Relaxed structures: MgO

The amount of F in MgO was varied, by putting it in place of one O atom (site 1 of 4) in cells of 48 and 16 atoms. In each cell the atoms and the lattice relaxed.

MgO (R-3m), relaxed in PBEsol (VASP):
{"group": "R-3m", "cell": {"a": 2.965, "c": 59.311}, "sites": [["Mg", "3a", 0, 0, 0], ["Mg", "3b", 0, 0, 0.5], ["Mg", "6c", 0, 0, 0.0846], ["Mg", "6c", 0, 0, 0.2077], ["Mg", "6c", 0, 0, 0.3756], ["O", "6c", 0, 0, 0.1461], ["O", "6c", 0, 0, 0.2692], ["O", "6c", 0, 0, 0.3129], ["O", "6c", 0, 0, 0.4384]]}

F substituting for O (site 1 of 4) in MgO (R-3m), 4.17% F, relaxed in PBEsol (VASP):
48
Lattice="4.4848 2.5894 -0.0004 0.0001 5.1786 0.0004 -1.4975 0.8646 19.8978" pbc="T T T"
O 0 3.452 1.217
O 2.99 3.452 1.217
O 1.495 6.042 1.217
Mg -0.002 1.727 2.479
Mg 1.496 4.317 2.479
Mg 2.989 6.904 2.479
O -0.002 3.454 3.838
O 2.988 3.453 3.837
O 1.492 6.044 3.838
Mg 1.493 2.591 4.973
Mg -0.002 5.18 4.974
Mg 2.988 5.18 5.001
O -0.024 1.74 6.288
O 1.515 4.329 6.288
O 2.988 6.881 6.288
Mg 2.988 3.376 7.42
Mg 0.065 3.492 7.42
Mg 1.427 6.081 7.42
O 1.493 2.59 8.729
O -0.001 5.179 8.729
F 2.988 5.18 8.73
Mg 0.066 1.688 10.025
Mg 1.426 4.277 10.025
Mg 2.989 6.983 10.025
O -0.022 3.441 11.172
O 2.989 3.477 11.171
O 1.514 6.031 11.172
Mg 2.989 5.179 12.443
Mg 1.494 2.59 12.47
Mg -0.001 5.179 12.47
O 0 1.726 13.62
O 1.494 4.316 13.62
O 2.989 6.906 13.62
Mg -0.002 3.452 14.891
Mg 2.989 3.454 14.891
Mg 1.496 6.041 14.891
O 1.495 2.59 16.058
O 0 5.179 16.059
O 2.99 5.179 16.058
Mg -0.002 1.727 17.391
Mg 1.493 4.317 17.391
Mg 2.988 6.906 17.391
O 1.492 2.591 18.674
O -0.003 5.18 18.675
O 2.987 5.18 18.674
Mg -0.002 3.454 19.886
Mg 2.987 3.454 19.885
Mg 1.493 6.043 19.885

F substituting for O (site 1 of 4) in MgO (R-3m), 12.5% F, spin-polarized, relaxed in PBEsol (VASP):
16
Lattice="-1.4869 2.5754 0 1.4869 2.5754 0 -1.4869 -0.8585 -22.1207" pbc="T T T"
O -1.487 2.575 -21.146
Mg -1.487 0.858 -19.855
O -1.487 2.575 -18.555
Mg 0 1.717 -17.347
O -1.487 0.858 -16.131
Mg -1.487 2.575 -14.867
F 0 1.717 -11.084
Mg 0 3.434 -10.123
O -1.487 2.575 -8.901
Mg 0 1.717 -7.688
O 0 3.434 -6.469
Mg -1.487 2.575 -5.257
O 0 1.717 -4.041
Mg 0 3.434 -2.749
O 0 1.717 -1.45
Mg -1.487 2.575 -0.241
